Relaxed structures: W2Mo2S7Se

Biaxial strain was applied to W2Mo2S7Se in the (0001) plane. Positive strain is tensile. The atoms and the rest of the lattice relaxed, so that the only stress is the imposed one.

W2Mo2S7Se (P3m1), relaxed in r2SCAN+D3(BJ) (our DFT code):
{"group": "P3m1", "cell": {"a": 3.183, "c": 24.934}, "sites": [["Mo", "1c", "2/3", "1/3", 0.1205], ["Mo", "1c", "2/3", "1/3", 0.6257], ["S", "1a", 0, 0, 0.0589], ["S", "1a", 0, 0, 0.5636], ["S", "1a", 0, 0, 0.6879], ["S", "1c", "2/3", "1/3", 0.3156], ["S", "1c", "2/3", "1/3", 0.4404], ["S", "1c", "2/3", "1/3", 0.8111], ["S", "1c", "2/3", "1/3", 0.9358], ["Se", "1a", 0, 0, 0.189], ["W", "1a", 0, 0, 0.378], ["W", "1a", 0, 0, 0.8734]]}

W2Mo2S7Se (P3m1), relaxed in rVV10 (our DFT code):
{"group": "P3m1", "cell": {"a": 3.23, "c": 25.093}, "sites": [["Mo", "1c", "2/3", "1/3", 0.1202], ["Mo", "1c", "2/3", "1/3", 0.6258], ["S", "1a", 0, 0, 0.0581], ["S", "1a", 0, 0, 0.5632], ["S", "1a", 0, 0, 0.6884], ["S", "1c", "2/3", "1/3", 0.3153], ["S", "1c", "2/3", "1/3", 0.4412], ["S", "1c", "2/3", "1/3", 0.8104], ["S", "1c", "2/3", "1/3", 0.9362], ["Se", "1a", 0, 0, 0.1897], ["W", "1a", 0, 0, 0.3782], ["W", "1a", 0, 0, 0.8733]]}

W2Mo2S7Se (P3m1), relaxed in HSE06+D3(BJ) (our DFT code):
{"group": "P3m1", "cell": {"a": 3.13, "c": 23.984}, "sites": [["Mo", "1c", "2/3", "1/3", 0.1207], ["Mo", "1c", "2/3", "1/3", 0.6256], ["S", "1a", 0, 0, 0.0568], ["S", "1a", 0, 0, 0.5612], ["S", "1a", 0, 0, 0.69], ["S", "1c", "2/3", "1/3", 0.3127], ["S", "1c", "2/3", "1/3", 0.4427], ["S", "1c", "2/3", "1/3", 0.8087], ["S", "1c", "2/3", "1/3", 0.9386], ["Se", "1a", 0, 0, 0.1917], ["W", "1a", 0, 0, 0.3777], ["W", "1a", 0, 0, 0.8736]]}

W2Mo2S7Se (P3m1), -1.5% biaxial strain in the (0001) plane, relaxed in r2SCAN+D3(BJ) (our DFT code):
{"group": "P3m1", "cell": {"a": 3.135, "c": 25.078}, "sites": [["Mo", "1c", "2/3", "1/3", 0.1205], ["Mo", "1c", "2/3", "1/3", 0.6258], ["S", "1a", 0, 0, 0.0586], ["S", "1a", 0, 0, 0.5634], ["S", "1a", 0, 0, 0.6882], ["S", "1c", "2/3", "1/3", 0.3153], ["S", "1c", "2/3", "1/3", 0.4407], ["S", "1c", "2/3", "1/3", 0.8107], ["S", "1c", "2/3", "1/3", 0.9361], ["Se", "1a", 0, 0, 0.1893], ["W", "1a", 0, 0, 0.378], ["W", "1a", 0, 0, 0.8734]]}

W2Mo2S7Se (P3m1), -1.5% biaxial strain in the (0001) plane, relaxed in rVV10 (our DFT code):
{"group": "P3m1", "cell": {"a": 3.182, "c": 25.27}, "sites": [["Mo", "1c", "2/3", "1/3", 0.1202], ["Mo", "1c", "2/3", "1/3", 0.6258], ["S", "1a", 0, 0, 0.0579], ["S", "1a", 0, 0, 0.563], ["S", "1a", 0, 0, 0.6886], ["S", "1c", "2/3", "1/3", 0.3151], ["S", "1c", "2/3", "1/3", 0.4415], ["S", "1c", "2/3", "1/3", 0.8101], ["S", "1c", "2/3", "1/3", 0.9364], ["Se", "1a", 0, 0, 0.1899], ["W", "1a", 0, 0, 0.3783], ["W", "1a", 0, 0, 0.8733]]}

W2Mo2S7Se (P3m1), -1.5% biaxial strain in the (0001) plane, relaxed in SCAN+rVV10 (VASP):
{"group": "P3m1", "cell": {"a": 3.131, "c": 25.303}, "sites": [["Mo", "1c", "2/3", "1/3", 0.1206], ["Mo", "1c", "2/3", "1/3", 0.625], ["S", "1a", 0, 0, 0.0592], ["S", "1a", 0, 0, 0.5631], ["S", "1a", 0, 0, 0.687], ["S", "1c", "2/3", "1/3", 0.316], ["S", "1c", "2/3", "1/3", 0.4401], ["S", "1c", "2/3", "1/3", 0.812], ["S", "1c", "2/3", "1/3", 0.9361], ["Se", "1a", 0, 0, 0.1889], ["W", "1a", 0, 0, 0.378], ["W", "1a", 0, 0, 0.874]]}

W2Mo2S7Se (P3m1), -1.5% biaxial strain in the (0001) plane, relaxed in HSE06+D3(BJ) (our DFT code):
{"group": "P3m1", "cell": {"a": 3.083, "c": 24.101}, "sites": [["Mo", "1c", "2/3", "1/3", 0.1207], ["Mo", "1c", "2/3", "1/3", 0.6256], ["S", "1a", 0, 0, 0.0565], ["S", "1a", 0, 0, 0.5609], ["S", "1a", 0, 0, 0.6904], ["S", "1c", "2/3", "1/3", 0.3123], ["S", "1c", "2/3", "1/3", 0.443], ["S", "1c", "2/3", "1/3", 0.8082], ["S", "1c", "2/3", "1/3", 0.9389], ["Se", "1a", 0, 0, 0.1921], ["W", "1a", 0, 0, 0.3777], ["W", "1a", 0, 0, 0.8735]]}

W2Mo2S7Se (P3m1), -0.75% biaxial strain in the (0001) plane, relaxed in r2SCAN+D3(BJ) (our DFT code):
{"group": "P3m1", "cell": {"a": 3.159, "c": 25.005}, "sites": [["Mo", "1c", "2/3", "1/3", 0.1205], ["Mo", "1c", "2/3", "1/3", 0.6257], ["S", "1a", 0, 0, 0.0587], ["S", "1a", 0, 0, 0.5635], ["S", "1a", 0, 0, 0.688], ["S", "1c", "2/3", "1/3", 0.3155], ["S", "1c", "2/3", "1/3", 0.4406], ["S", "1c", "2/3", "1/3", 0.8109], ["S", "1c", "2/3", "1/3", 0.936], ["Se", "1a", 0, 0, 0.1892], ["W", "1a", 0, 0, 0.378], ["W", "1a", 0, 0, 0.8734]]}

W2Mo2S7Se (P3m1), -0.75% biaxial strain in the (0001) plane, relaxed in rVV10 (our DFT code):
{"group": "P3m1", "cell": {"a": 3.206, "c": 25.18}, "sites": [["Mo", "1c", "2/3", "1/3", 0.1202], ["Mo", "1c", "2/3", "1/3", 0.6258], ["S", "1a", 0, 0, 0.058], ["S", "1a", 0, 0, 0.5631], ["S", "1a", 0, 0, 0.6885], ["S", "1c", "2/3", "1/3", 0.3152], ["S", "1c", "2/3", "1/3", 0.4413], ["S", "1c", "2/3", "1/3", 0.8102], ["S", "1c", "2/3", "1/3", 0.9363], ["Se", "1a", 0, 0, 0.1898], ["W", "1a", 0, 0, 0.3783], ["W", "1a", 0, 0, 0.8733]]}

W2Mo2S7Se (P3m1), -0.75% biaxial strain in the (0001) plane, relaxed in SCAN+rVV10 (VASP):
{"group": "P3m1", "cell": {"a": 3.155, "c": 25.219}, "sites": [["Mo", "1c", "2/3", "1/3", 0.1208], ["Mo", "1c", "2/3", "1/3", 0.6252], ["S", "1a", 0, 0, 0.0595], ["S", "1a", 0, 0, 0.5634], ["S", "1a", 0, 0, 0.687], ["S", "1c", "2/3", "1/3", 0.3164], ["S", "1c", "2/3", "1/3", 0.4404], ["S", "1c", "2/3", "1/3", 0.8115], ["S", "1c", "2/3", "1/3", 0.9352], ["Se", "1a", 0, 0, 0.1889], ["W", "1a", 0, 0, 0.3784], ["W", "1a", 0, 0, 0.8733]]}

W2Mo2S7Se (P3m1), -0.75% biaxial strain in the (0001) plane, relaxed in HSE06+D3(BJ) (our DFT code):
{"group": "P3m1", "cell": {"a": 3.106, "c": 24.042}, "sites": [["Mo", "1c", "2/3", "1/3", 0.1208], ["Mo", "1c", "2/3", "1/3", 0.6256], ["S", "1a", 0, 0, 0.0567], ["S", "1a", 0, 0, 0.5611], ["S", "1a", 0, 0, 0.6902], ["S", "1c", "2/3", "1/3", 0.3125], ["S", "1c", "2/3", "1/3", 0.4428], ["S", "1c", "2/3", "1/3", 0.8084], ["S", "1c", "2/3", "1/3", 0.9387], ["Se", "1a", 0, 0, 0.1919], ["W", "1a", 0, 0, 0.3777], ["W", "1a", 0, 0, 0.8736]]}

W2Mo2S7Se (P3m1), +0.75% biaxial strain in the (0001) plane, relaxed in r2SCAN+D3(BJ) (our DFT code):
{"group": "P3m1", "cell": {"a": 3.207, "c": 24.864}, "sites": [["Mo", "1c", "2/3", "1/3", 0.1205], ["Mo", "1c", "2/3", "1/3", 0.6257], ["S", "1a", 0, 0, 0.059], ["S", "1a", 0, 0, 0.5638], ["S", "1a", 0, 0, 0.6878], ["S", "1c", "2/3", "1/3", 0.3157], ["S", "1c", "2/3", "1/3", 0.4402], ["S", "1c", "2/3", "1/3", 0.8112], ["S", "1c", "2/3", "1/3", 0.9357], ["Se", "1a", 0, 0, 0.1889], ["W", "1a", 0, 0, 0.378], ["W", "1a", 0, 0, 0.8735]]}

W2Mo2S7Se (P3m1), +0.75% biaxial strain in the (0001) plane, relaxed in rVV10 (our DFT code):
{"group": "P3m1", "cell": {"a": 3.255, "c": 25.007}, "sites": [["Mo", "1c", "2/3", "1/3", 0.1202], ["Mo", "1c", "2/3", "1/3", 0.6258], ["S", "1a", 0, 0, 0.0582], ["S", "1a", 0, 0, 0.5633], ["S", "1a", 0, 0, 0.6883], ["S", "1c", "2/3", "1/3", 0.3154], ["S", "1c", "2/3", "1/3", 0.441], ["S", "1c", "2/3", "1/3", 0.8105], ["S", "1c", "2/3", "1/3", 0.9361], ["Se", "1a", 0, 0, 0.1896], ["W", "1a", 0, 0, 0.3782], ["W", "1a", 0, 0, 0.8733]]}

W2Mo2S7Se (P3m1), +0.75% biaxial strain in the (0001) plane, relaxed in SCAN+rVV10 (VASP):
{"group": "P3m1", "cell": {"a": 3.203, "c": 25.123}, "sites": [["Mo", "1c", "2/3", "1/3", 0.12], ["Mo", "1c", "2/3", "1/3", 0.6262], ["S", "1a", 0, 0, 0.0591], ["S", "1a", 0, 0, 0.5648], ["S", "1a", 0, 0, 0.6876], ["S", "1c", "2/3", "1/3", 0.3161], ["S", "1c", "2/3", "1/3", 0.4392], ["S", "1c", "2/3", "1/3", 0.8124], ["S", "1c", "2/3", "1/3", 0.9354], ["Se", "1a", 0, 0, 0.1877], ["W", "1a", 0, 0, 0.3776], ["W", "1a", 0, 0, 0.8739]]}

W2Mo2S7Se (P3m1), +0.75% biaxial strain in the (0001) plane, relaxed in HSE06+D3(BJ) (our DFT code):
{"group": "P3m1", "cell": {"a": 3.153, "c": 23.928}, "sites": [["Mo", "1c", "2/3", "1/3", 0.1208], ["Mo", "1c", "2/3", "1/3", 0.6256], ["S", "1a", 0, 0, 0.0571], ["S", "1a", 0, 0, 0.5614], ["S", "1a", 0, 0, 0.6899], ["S", "1c", "2/3", "1/3", 0.3129], ["S", "1c", "2/3", "1/3", 0.4424], ["S", "1c", "2/3", "1/3", 0.8088], ["S", "1c", "2/3", "1/3", 0.9384], ["Se", "1a", 0, 0, 0.1916], ["W", "1a", 0, 0, 0.3776], ["W", "1a", 0, 0, 0.8736]]}

W2Mo2S7Se (P3m1), +1.5% biaxial strain in the (0001) plane, relaxed in r2SCAN+D3(BJ) (our DFT code):
{"group": "P3m1", "cell": {"a": 3.231, "c": 24.796}, "sites": [["Mo", "1c", "2/3", "1/3", 0.1205], ["Mo", "1c", "2/3", "1/3", 0.6257], ["S", "1a", 0, 0, 0.0592], ["S", "1a", 0, 0, 0.5639], ["S", "1a", 0, 0, 0.6876], ["S", "1c", "2/3", "1/3", 0.3159], ["S", "1c", "2/3", "1/3", 0.4401], ["S", "1c", "2/3", "1/3", 0.8114], ["S", "1c", "2/3", "1/3", 0.9356], ["Se", "1a", 0, 0, 0.1887], ["W", "1a", 0, 0, 0.378], ["W", "1a", 0, 0, 0.8735]]}

W2Mo2S7Se (P3m1), +1.5% biaxial strain in the (0001) plane, relaxed in rVV10 (our DFT code):
{"group": "P3m1", "cell": {"a": 3.279, "c": 24.924}, "sites": [["Mo", "1c", "2/3", "1/3", 0.1202], ["Mo", "1c", "2/3", "1/3", 0.6258], ["S", "1a", 0, 0, 0.0584], ["S", "1a", 0, 0, 0.5634], ["S", "1a", 0, 0, 0.6883], ["S", "1c", "2/3", "1/3", 0.3155], ["S", "1c", "2/3", "1/3", 0.4409], ["S", "1c", "2/3", "1/3", 0.8106], ["S", "1c", "2/3", "1/3", 0.936], ["Se", "1a", 0, 0, 0.1895], ["W", "1a", 0, 0, 0.3782], ["W", "1a", 0, 0, 0.8733]]}

W2Mo2S7Se (P3m1), +1.5% biaxial strain in the (0001) plane, relaxed in SCAN+rVV10 (VASP):
{"group": "P3m1", "cell": {"a": 3.227, "c": 25.068}, "sites": [["Mo", "1c", "2/3", "1/3", 0.1199], ["Mo", "1c", "2/3", "1/3", 0.6264], ["S", "1a", 0, 0, 0.0592], ["S", "1a", 0, 0, 0.5651], ["S", "1a", 0, 0, 0.6877], ["S", "1c", "2/3", "1/3", 0.3163], ["S", "1c", "2/3", "1/3", 0.439], ["S", "1c", "2/3", "1/3", 0.8125], ["S", "1c", "2/3", "1/3", 0.935], ["Se", "1a", 0, 0, 0.1874], ["W", "1a", 0, 0, 0.3777], ["W", "1a", 0, 0, 0.8737]]}

W2Mo2S7Se (P3m1), +1.5% biaxial strain in the (0001) plane, relaxed in HSE06+D3(BJ) (our DFT code):
{"group": "P3m1", "cell": {"a": 3.177, "c": 23.873}, "sites": [["Mo", "1c", "2/3", "1/3", 0.1208], ["Mo", "1c", "2/3", "1/3", 0.6256], ["S", "1a", 0, 0, 0.0573], ["S", "1a", 0, 0, 0.5616], ["S", "1a", 0, 0, 0.6897], ["S", "1c", "2/3", "1/3", 0.313], ["S", "1c", "2/3", "1/3", 0.4422], ["S", "1c", "2/3", "1/3", 0.809], ["S", "1c", "2/3", "1/3", 0.9382], ["Se", "1a", 0, 0, 0.1914], ["W", "1a", 0, 0, 0.3776], ["W", "1a", 0, 0, 0.8736]]}

W2Mo2S7Se (P3m1), +1.5% biaxial strain in the (0001) plane, other dimensions held, relaxed in r2SCAN+D3(BJ) (our DFT code):
{"group": "P3m1", "cell": {"a": 3.231, "c": 24.934}, "sites": [["Mo", "1c", "2/3", "1/3", 0.1205], ["Mo", "1c", "2/3", "1/3", 0.6257], ["S", "1a", 0, 0, 0.0595], ["S", "1a", 0, 0, 0.5642], ["S", "1a", 0, 0, 0.6873], ["S", "1c", "2/3", "1/3", 0.3162], ["S", "1c", "2/3", "1/3", 0.4397], ["S", "1c", "2/3", "1/3", 0.8117], ["S", "1c", "2/3", "1/3", 0.9353], ["Se", "1a", 0, 0, 0.1884], ["W", "1a", 0, 0, 0.378], ["W", "1a", 0, 0, 0.8735]]}

W2Mo2S7Se (P3m1), +1.5% biaxial strain in the (0001) plane, other dimensions held, relaxed in rVV10 (our DFT code):
{"group": "P3m1", "cell": {"a": 3.279, "c": 25.093}, "sites": [["Mo", "1c", "2/3", "1/3", 0.1202], ["Mo", "1c", "2/3", "1/3", 0.6257], ["S", "1a", 0, 0, 0.0588], ["S", "1a", 0, 0, 0.5637], ["S", "1a", 0, 0, 0.6878], ["S", "1c", "2/3", "1/3", 0.3158], ["S", "1c", "2/3", "1/3", 0.4405], ["S", "1c", "2/3", "1/3", 0.8111], ["S", "1c", "2/3", "1/3", 0.9357], ["Se", "1a", 0, 0, 0.189], ["W", "1a", 0, 0, 0.3782], ["W", "1a", 0, 0, 0.8734]]}

W2Mo2S7Se (P3m1), +1.5% biaxial strain in the (0001) plane, other dimensions held, relaxed in SCAN+rVV10 (VASP):
{"group": "P3m1", "cell": {"a": 3.227, "c": 25.132}, "sites": [["Mo", "1c", "2/3", "1/3", 0.117], ["Mo", "1c", "2/3", "1/3", 0.6272], ["S", "1a", 0, 0, 0.0563], ["S", "1a", 0, 0, 0.5662], ["S", "1a", 0, 0, 0.6884], ["S", "1c", "2/3", "1/3", 0.319], ["S", "1c", "2/3", "1/3", 0.4414], ["S", "1c", "2/3", "1/3", 0.8122], ["S", "1c", "2/3", "1/3", 0.9344], ["Se", "1a", 0, 0, 0.1844], ["W", "1a", 0, 0, 0.3802], ["W", "1a", 0, 0, 0.8733]]}

W2Mo2S7Se (P3m1), +1.5% biaxial strain in the (0001) plane, other dimensions held, relaxed in HSE06+D3(BJ) (our DFT code):
{"group": "P3m1", "cell": {"a": 3.177, "c": 23.983}, "sites": [["Mo", "1c", "2/3", "1/3", 0.1208], ["Mo", "1c", "2/3", "1/3", 0.6256], ["S", "1a", 0, 0, 0.0575], ["S", "1a", 0, 0, 0.5618], ["S", "1a", 0, 0, 0.6894], ["S", "1c", "2/3", "1/3", 0.3133], ["S", "1c", "2/3", "1/3", 0.4419], ["S", "1c", "2/3", "1/3", 0.8093], ["S", "1c", "2/3", "1/3", 0.938], ["Se", "1a", 0, 0, 0.1911], ["W", "1a", 0, 0, 0.3776], ["W", "1a", 0, 0, 0.8736]]}
